Relaxed structures: GaAl5As4Sb2

One point defect at a time was put into GaAl5As4Sb2: As vacancy (site 3 of 4); Sb-on-As antisite (site 3 of 4); Sb vacancy (site 1 of 2). The perfect cell has 48 atoms. Its lattice was held, and the atoms relaxed.

GaAl5As4Sb2 (P3m1), relaxed in r2SCAN:
{"group": "P3m1", "cell": {"a": 4.118, "c": 20.412}, "sites": [["Al", "1a", 0, 0, 0.4936], ["Al", "1a", 0, 0, 0.8339], ["Al", "1c", "2/3", "1/3", 0.0145], ["Al", "1c", "2/3", "1/3", 0.3338], ["Al", "1c", "2/3", "1/3", 0.6529], ["As", "1a", 0, 0, 0.2958], ["As", "1a", 0, 0, 0.6148], ["As", "1c", "2/3", "1/3", 0.1355], ["As", "1c", "2/3", "1/3", 0.4551], ["Ga", "1a", 0, 0, 0.1747], ["Sb", "1a", 0, 0, 0.964], ["Sb", "1c", "2/3", "1/3", 0.7835]]}

GaAl5As4Sb2 (P3m1), relaxed in PBEsol:
{"group": "P3m1", "cell": {"a": 4.112, "c": 20.365}, "sites": [["Al", "1a", 0, 0, 0.1658], ["Al", "1a", 0, 0, 0.5071], ["Al", "1c", "2/3", "1/3", 0.3478], ["Al", "1c", "2/3", "1/3", 0.6667], ["Al", "1c", "2/3", "1/3", 0.9842], ["As", "1a", 0, 0, 0.3855], ["As", "1a", 0, 0, 0.7042], ["As", "1c", "2/3", "1/3", 0.5451], ["As", "1c", "2/3", "1/3", 0.8634], ["Ga", "1a", 0, 0, 0.8256], ["Sb", "1a", 0, 0, 0.0358], ["Sb", "1c", "2/3", "1/3", 0.2169]]}

GaAl5As4Sb2 (P3m1), relaxed in r2SCAN+rVV10:
{"group": "P3m1", "cell": {"a": 4.105, "c": 20.364}, "sites": [["Al", "1a", 0, 0, 0.4935], ["Al", "1a", 0, 0, 0.834], ["Al", "1c", "2/3", "1/3", 0.0147], ["Al", "1c", "2/3", "1/3", 0.3338], ["Al", "1c", "2/3", "1/3", 0.6528], ["As", "1a", 0, 0, 0.2957], ["As", "1a", 0, 0, 0.6147], ["As", "1c", "2/3", "1/3", 0.1356], ["As", "1c", "2/3", "1/3", 0.455], ["Ga", "1a", 0, 0, 0.1747], ["Sb", "1a", 0, 0, 0.964], ["Sb", "1c", "2/3", "1/3", 0.7834]]}

A neutral As vacancy (site 3 of 4) in GaAl5As4Sb2 (P3m1), 48-atom cell, spin-polarized, relaxed in r2SCAN:
{"group": "P3m1", "cell": {"a": 8.237, "c": 20.412}, "sites": [["Al", "1a", 0, 0, 0.4933], ["Al", "1a", 0, 0, 0.833], ["Al", "1b", "1/3", "2/3", 0.0144], ["Al", "1b", "1/3", "2/3", 0.3553], ["Al", "1b", "1/3", "2/3", 0.6517], ["Al", "3d", 0.0013, 0.5007, 0.488], ["Al", "3d", 0.3336, 0.1668, 0.333], ["Al", "3d", 0.3341, 0.167, 0.0159], ["Al", "3d", 0.3344, 0.1672, 0.65], ["Al", "3d", 0.5005, 0.0009, 0.8332], ["As", "1a", 0, 0, 0.2955], ["As", "1a", 0, 0, 0.614], ["As", "1b", "1/3", "2/3", 0.1358], ["As", "3d", 0.0029, 0.5015, 0.6105], ["As", "3d", 0.0083, 0.5042, 0.3003], ["As", "3d", 0.3303, 0.1652, 0.4536], ["As", "3d", 0.335, 0.1675, 0.1377], ["Ga", "1a", 0, 0, 0.1749], ["Ga", "3d", 0.0043, 0.5022, 0.1779], ["Sb", "1a", 0, 0, 0.9648], ["Sb", "1b", "1/3", "2/3", 0.7828], ["Sb", "3d", 0.3336, 0.1668, 0.7817], ["Sb", "3d", 0.5004, 0.0008, 0.9641]]}

A neutral As vacancy (site 3 of 4) in GaAl5As4Sb2 (P3m1), 48-atom cell, spin-polarized, relaxed in PBEsol:
{"group": "P3m1", "cell": {"a": 8.224, "c": 20.365}, "sites": [["Al", "1a", 0, 0, 0.0155], ["Al", "1a", 0, 0, 0.3673], ["Al", "1a", 0, 0, 0.6504], ["Al", "1c", "2/3", "1/3", 0.4915], ["Al", "1c", "2/3", "1/3", 0.8324], ["Al", "3d", 0.0008, 0.5004, 0.0181], ["Al", "3d", 0.0009, 0.5005, 0.3334], ["Al", "3d", 0.0027, 0.5014, 0.6464], ["Al", "3d", 0.1599, 0.3197, 0.4833], ["Al", "3d", 0.1678, 0.3356, 0.8329], ["As", "1a", 0, 0, 0.1367], ["As", "1c", "2/3", "1/3", 0.296], ["As", "1c", "2/3", "1/3", 0.6129], ["As", "3d", 0.0027, 0.5013, 0.1397], ["As", "3d", 0.16, 0.32, 0.3031], ["As", "3d", 0.1642, 0.3284, 0.6075], ["As", "3d", 0.501, 0.002, 0.4539], ["Ga", "1c", "2/3", "1/3", 0.1759], ["Ga", "3d", 0.1636, 0.3272, 0.1807], ["Sb", "1a", 0, 0, 0.7823], ["Sb", "1c", "2/3", "1/3", 0.9647], ["Sb", "3d", 0.0003, 0.5001, 0.7795], ["Sb", "3d", 0.1675, 0.335, 0.9639]]}

A neutral As vacancy (site 3 of 4) in GaAl5As4Sb2 (P3m1), 48-atom cell, spin-polarized, relaxed in r2SCAN+rVV10:
{"group": "P3m1", "cell": {"a": 8.211, "c": 20.364}, "sites": [["Al", "1a", 0, 0, 0.4932], ["Al", "1a", 0, 0, 0.833], ["Al", "1b", "1/3", "2/3", 0.0145], ["Al", "1b", "1/3", "2/3", 0.3566], ["Al", "1b", "1/3", "2/3", 0.6518], ["Al", "3d", 0.0031, 0.5015, 0.4876], ["Al", "3d", 0.3337, 0.1668, 0.3329], ["Al", "3d", 0.3341, 0.167, 0.0162], ["Al", "3d", 0.3346, 0.1673, 0.6497], ["Al", "3d", 0.5006, 0.0012, 0.8333], ["As", "1a", 0, 0, 0.2954], ["As", "1a", 0, 0, 0.6139], ["As", "1b", "1/3", "2/3", 0.1358], ["As", "3d", 0.0033, 0.5017, 0.6102], ["As", "3d", 0.0091, 0.5046, 0.3005], ["As", "3d", 0.3304, 0.1652, 0.4535], ["As", "3d", 0.3352, 0.1676, 0.138], ["Ga", "1a", 0, 0, 0.1749], ["Ga", "3d", 0.0047, 0.5023, 0.1781], ["Sb", "1a", 0, 0, 0.9648], ["Sb", "1b", "1/3", "2/3", 0.7828], ["Sb", "3d", 0.3336, 0.1668, 0.7813], ["Sb", "3d", 0.5005, 0.0009, 0.964]]}

A neutral Sb-on-As antisite (site 3 of 4) in GaAl5As4Sb2 (P3m1), 48-atom cell, relaxed in r2SCAN:
{"group": "P3m1", "cell": {"a": 8.237, "c": 20.412}, "sites": [["Al", "1a", 0, 0, 0.0148], ["Al", "1a", 0, 0, 0.3261], ["Al", "1a", 0, 0, 0.6524], ["Al", "1c", "2/3", "1/3", 0.4946], ["Al", "1c", "2/3", "1/3", 0.8346], ["Al", "3d", 0.0005, 0.5003, 0.3335], ["Al", "3d", 0.1661, 0.3322, 0.8342], ["Al", "3d", 0.1737, 0.3475, 0.496], ["Al", "3d", 0.5001, 0.0001, 0.0138], ["Al", "3d", 0.5002, 0.0004, 0.6547], ["As", "1a", 0, 0, 0.1355], ["As", "1c", "2/3", "1/3", 0.2958], ["As", "1c", "2/3", "1/3", 0.6158], ["As", "3d", 0.168, 0.336, 0.6168], ["As", "3d", 0.1681, 0.3362, 0.2937], ["As", "3d", 0.5002, 0.0003, 0.4551], ["As", "3d", 0.5004, 0.0009, 0.1344], ["Ga", "1c", "2/3", "1/3", 0.1744], ["Ga", "3d", 0.1677, 0.3355, 0.1731], ["Sb", "1a", 0, 0, 0.4543], ["Sb", "1a", 0, 0, 0.783], ["Sb", "1c", "2/3", "1/3", 0.964], ["Sb", "3d", 0.1663, 0.3327, 0.964], ["Sb", "3d", 0.5001, 0.0002, 0.7848]]}

A neutral Sb-on-As antisite (site 3 of 4) in GaAl5As4Sb2 (P3m1), 48-atom cell, relaxed in PBEsol:
{"group": "P3m1", "cell": {"a": 8.224, "c": 20.365}, "sites": [["Al", "1a", 0, 0, 0.0164], ["Al", "1a", 0, 0, 0.3253], ["Al", "1a", 0, 0, 0.6514], ["Al", "1c", "2/3", "1/3", 0.494], ["Al", "1c", "2/3", "1/3", 0.8349], ["Al", "3d", 0.0006, 0.5003, 0.333], ["Al", "3d", 0.1659, 0.3317, 0.8346], ["Al", "3d", 0.1738, 0.3476, 0.4954], ["Al", "3d", 0.5, 0.0001, 0.0151], ["Al", "3d", 0.5003, 0.0005, 0.6542], ["As", "1a", 0, 0, 0.137], ["As", "1c", "2/3", "1/3", 0.2958], ["As", "1c", "2/3", "1/3", 0.6156], ["As", "3d", 0.1681, 0.3361, 0.6166], ["As", "3d", 0.1683, 0.3365, 0.2936], ["As", "3d", 0.5003, 0.0006, 0.4548], ["As", "3d", 0.5005, 0.001, 0.1355], ["Ga", "1c", "2/3", "1/3", 0.1743], ["Ga", "3d", 0.1679, 0.3357, 0.1728], ["Sb", "1a", 0, 0, 0.454], ["Sb", "1a", 0, 0, 0.7823], ["Sb", "1c", "2/3", "1/3", 0.9641], ["Sb", "3d", 0.1662, 0.3324, 0.9642], ["Sb", "3d", 0.5, 0, 0.7845]]}

A neutral Sb-on-As antisite (site 3 of 4) in GaAl5As4Sb2 (P3m1), 48-atom cell, relaxed in r2SCAN+rVV10:
{"group": "P3m1", "cell": {"a": 8.211, "c": 20.364}, "sites": [["Al", "1a", 0, 0, 0.015], ["Al", "1a", 0, 0, 0.3259], ["Al", "1a", 0, 0, 0.6523], ["Al", "1c", "2/3", "1/3", 0.4946], ["Al", "1c", "2/3", "1/3", 0.8347], ["Al", "3d", 0.0005, 0.5003, 0.3335], ["Al", "3d", 0.166, 0.3321, 0.8343], ["Al", "3d", 0.1738, 0.3475, 0.496], ["Al", "3d", 0.5001, 0.0001, 0.014], ["Al", "3d", 0.5002, 0.0004, 0.6547], ["As", "1a", 0, 0, 0.1357], ["As", "1c", "2/3", "1/3", 0.2958], ["As", "1c", "2/3", "1/3", 0.6157], ["As", "3d", 0.168, 0.336, 0.6168], ["As", "3d", 0.1682, 0.3363, 0.2936], ["As", "3d", 0.5002, 0.0004, 0.455], ["As", "3d", 0.5005, 0.001, 0.1345], ["Ga", "1c", "2/3", "1/3", 0.1745], ["Ga", "3d", 0.1678, 0.3355, 0.1731], ["Sb", "1a", 0, 0, 0.4542], ["Sb", "1a", 0, 0, 0.7828], ["Sb", "1c", "2/3", "1/3", 0.964], ["Sb", "3d", 0.1663, 0.3326, 0.964], ["Sb", "3d", 0.5001, 0.0002, 0.7847]]}

A neutral Sb vacancy (site 1 of 2) in GaAl5As4Sb2 (P3m1), 48-atom cell, spin-polarized, relaxed in r2SCAN:
{"group": "P3m1", "cell": {"a": 8.237, "c": 20.412}, "sites": [["Al", "1a", 0, 0, 0.017], ["Al", "1a", 0, 0, 0.3338], ["Al", "1a", 0, 0, 0.6303], ["Al", "1c", "2/3", "1/3", 0.495], ["Al", "1c", "2/3", "1/3", 0.8307], ["Al", "3d", 0.0002, 0.5001, 0.0114], ["Al", "3d", 0.1352, 0.2704, 0.8309], ["Al", "3d", 0.1678, 0.3355, 0.4947], ["Al", "3d", 0.5001, 0.0002, 0.334], ["Al", "3d", 0.5037, 0.0074, 0.6598], ["As", "1a", 0, 0, 0.1374], ["As", "1a", 0, 0, 0.4568], ["As", "1c", "2/3", "1/3", 0.2955], ["As", "1c", "2/3", "1/3", 0.616], ["As", "3d", 0.0003, 0.5002, 0.1338], ["As", "3d", 0.167, 0.334, 0.2962], ["As", "3d", 0.1701, 0.3402, 0.6174], ["As", "3d", 0.5003, 0.0006, 0.456], ["Ga", "1c", "2/3", "1/3", 0.173], ["Ga", "3d", 0.1673, 0.3347, 0.174], ["Sb", "1c", "2/3", "1/3", 0.9619], ["Sb", "3d", 0.0112, 0.5056, 0.7892], ["Sb", "3d", 0.1644, 0.3288, 0.9617]]}

A neutral Sb vacancy (site 1 of 2) in GaAl5As4Sb2 (P3m1), 48-atom cell, spin-polarized, relaxed in PBEsol:
{"group": "P3m1", "cell": {"a": 8.224, "c": 20.365}, "sites": [["Al", "1a", 0, 0, 0.0181], ["Al", "1a", 0, 0, 0.3339], ["Al", "1a", 0, 0, 0.627], ["Al", "1c", "2/3", "1/3", 0.495], ["Al", "1c", "2/3", "1/3", 0.8286], ["Al", "3d", 0.0002, 0.5001, 0.0127], ["Al", "3d", 0.1321, 0.2642, 0.8292], ["Al", "3d", 0.1682, 0.3363, 0.4948], ["Al", "3d", 0.5002, 0.0003, 0.3338], ["Al", "3d", 0.5037, 0.0075, 0.6603], ["As", "1a", 0, 0, 0.1385], ["As", "1a", 0, 0, 0.4576], ["As", "1c", "2/3", "1/3", 0.2956], ["As", "1c", "2/3", "1/3", 0.6164], ["As", "3d", 0.0001, 0.5001, 0.1348], ["As", "3d", 0.1669, 0.3338, 0.2964], ["As", "3d", 0.171, 0.342, 0.6177], ["As", "3d", 0.5004, 0.0009, 0.456], ["Ga", "1c", "2/3", "1/3", 0.1729], ["Ga", "3d", 0.1673, 0.3346, 0.1741], ["Sb", "1c", "2/3", "1/3", 0.9605], ["Sb", "3d", 0.0154, 0.5077, 0.79], ["Sb", "3d", 0.1643, 0.3287, 0.9605]]}

A neutral Sb vacancy (site 1 of 2) in GaAl5As4Sb2 (P3m1), 48-atom cell, spin-polarized, relaxed in r2SCAN+rVV10:
{"group": "P3m1", "cell": {"a": 8.211, "c": 20.364}, "sites": [["Al", "1a", 0, 0, 0.0171], ["Al", "1a", 0, 0, 0.3337], ["Al", "1a", 0, 0, 0.6321], ["Al", "1c", "2/3", "1/3", 0.4951], ["Al", "1c", "2/3", "1/3", 0.8307], ["Al", "3d", 0.0004, 0.5002, 0.0113], ["Al", "3d", 0.1342, 0.2684, 0.8304], ["Al", "3d", 0.1676, 0.3352, 0.4949], ["Al", "3d", 0.5001, 0.0002, 0.334], ["Al", "3d", 0.5037, 0.0074, 0.66], ["As", "1a", 0, 0, 0.1375], ["As", "1a", 0, 0, 0.4566], ["As", "1c", "2/3", "1/3", 0.2954], ["As", "1c", "2/3", "1/3", 0.6161], ["As", "3d", 0.0004, 0.5002, 0.1337], ["As", "3d", 0.167, 0.334, 0.296], ["As", "3d", 0.1701, 0.3402, 0.6177], ["As", "3d", 0.5003, 0.0005, 0.4561], ["Ga", "1c", "2/3", "1/3", 0.1729], ["Ga", "3d", 0.1674, 0.3349, 0.174], ["Sb", "1c", "2/3", "1/3", 0.9617], ["Sb", "3d", 0.0118, 0.5059, 0.7894], ["Sb", "3d", 0.1642, 0.3285, 0.9612]]}
